Monoclinic CaCdZnO3 from first principles

This crystal was modelled from MgCdZnO3 (P21/m; itself made from Mg2ZnO3 by substitution) by replacing Mg by Ca.

Method
We optimised the atoms and lattice with plane-wave r2SCAN in our DFT code, keeping the symmetry. For comparison we relaxed it with the hybrid HSE06 (VASP).

Computing times, on virtual CPUs of a shared AMD EPYC server
Method | k-points | One run
r2SCAN (our DFT code) | 5×9×4 | 68 s on 1 CPU
r2SCAN+rVV10 (VASP) | 5×9×4 | not given
MVS (VASP) | 5×9×4 | not given
HSEsol (VASP) | 3×5×2 | not given
HSE06 (VASP) | 3×5×2 | not given
One run is the wall time to compute the 12-atom cell from scratch, at fixed geometry with those k-points, plus any analysis of its bands, orbitals and charges, which differs between methods. Semilocal runs correct the energies, forces and stresses of HSE06 (VASP) for a coarse k-mesh, and a single run's time leaves them out.

For the thermal conductivity, force constants were fitted to randomly displaced supercells, with k-meshes of their own, for the phonons' Boltzmann equation with three-phonon, four-phonon and isotope scattering. The crystal is perfect, ordered and at its 0 K volume, and conduction and scattering by electrons are left out. With r2SCAN or PBEsol, half of about 90 measured crystals came within a fifth and nine in ten within a factor of 2, not counting the softest and most anharmonic, for which no value is given. Heat that tunnels between modes is added, by Wigner's formula. Where vibrations are sensitive to thermal motion, as here, PBEsol has typically come out a sixth too low. A random alloy can conduct several times less than an ordered one, and tens of times less if its masses differ widely. A learned potential lacks long-range dipole forces, and is typically 10 to 25% from DFT. The HSE06 k-mesh is coarse, which can put its gap about 0.05 eV off.

Structure
The crystal is monoclinic, P21/m (No. 11), with a = 5.558 Å, b = 3.274 Å, c = 7.942 Å, β = 90.0°. Its sites are O 2e (0.074, 1/4, 0.146), 2e (0.580, 3/4, 0.144), 2e (0.746, 1/4, 0.502); Ca 2e (0.413, 1/4, 0.319); Zn 2e (0.753, 1/4, 0.005); Cd 2e (0.086, 1/4, 0.673).

Properties
Property | Method and value
Band gap (eV) | r2SCAN gives 1.98, HSE06 gives 2.84
Formation energy (eV/atom) | r2SCAN gives −1.974, HSE06 gives −1.811
Volume per atom (Å³) | r2SCAN gives 12.04, HSE06 gives 12.17
Mean lattice thermal conductivity at 300 K (W/(m K)) | r2SCAN gives 2.52

In r2SCAN the gap is direct; the valence edge is mainly O p.

Stability
At 0 K, r2SCAN finds no imaginary vibration at the zone centre.